Crystal record: Ca2ZnGa6 (C2/m)

The starting structure is a calculated one from the Alexandria database (agm005752850).

Method
We optimised the atoms and lattice with plane-wave r2SCAN in our DFT code, keeping the symmetry. For comparison we relaxed it with PBEsol (our DFT code) and the machine-learned potential MACE-MPA-0.

Computing times, on virtual CPUs of a shared AMD EPYC server
Method | k-points | One run
r2SCAN (our DFT code) | 7×7×6 | 95 s on 1 CPU
r2SCAN (GPAW) | 7×7×6 | not given
PBEsol (our DFT code) | 7×7×6 | 79 s on 1 CPU
r2SCAN+D3(BJ) (our DFT code) | 7×7×6 | 59 s on 1 CPU
HSE06 (our DFT code) | 7×7×6 | 61 s on 8 CPUs
HISS (our DFT code) | 7×7×6 | 53 s on 8 CPUs
MACE-MPA-0 | n/a | under 1 s on 1 CPU
One run is the wall time to compute the 9-atom cell from scratch, at fixed geometry with those k-points, plus any analysis of its bands, orbitals and charges, which differs between methods.

The density of states is a broadened average over interpolated bands, and can be 20% or more from the value at the Fermi level itself.

Structure
{"space_group": "C2/m (No. 12)", "abc_angstrom": [10.25, 5.902, 6.098], "angles": [90, 106.57, 90], "sites": [["Ca", "4i", 0.3525, 0, 0.1483], ["Zn", "2a", 0, 0, 0], ["Ga", "4i", 0.118, 0, 0.6727], ["Ga", "8j", 0.1359, 0.2762, 0.3367]]}

Stability
At 0 K, PBEsol finds no imaginary vibration at the zone centre.

Properties
Property | r2SCAN | PBEsol | MACE-MPA-0
Formation energy (eV/atom) | −0.347 | −0.351 | −0.344
Volume per atom (Å³) | 19.65 | 19.25 | 20.00
Bulk modulus (GPa) | n/a | 56 | 43
Density of states at E_F (states/eV per atom) | 0.30 | 0.33 | n/a
Highest phonon at Γ (cm⁻¹) | n/a | 219 | 196

It has no band gap in r2SCAN. It has none in HSE06 or HISS either.